Relaxed structures: Li2Mg2NP

In Li2Mg2NP, every Mg atom was replaced by Zn or Cd. Each began in the structure of Li2Mg2NP, and the atoms and the lattice relaxed within its symmetry.

Li2Cd2NP (R3m), held on the lattice of Li2Mg2NP, relaxed in PBEsol (VASP):
{"group": "R3m", "cell": {"a": 3.912, "c": 18.802}, "sites": [["Cd", "3a", 0, 0, 0.1156], ["Cd", "3a", 0, 0, 0.6335], ["Li", "3a", 0, 0, 0.3668], ["Li", "3a", 0, 0, 0.8866], ["N", "3a", 0, 0, 0.9968], ["P", "3a", 0, 0, 0.5006]]}
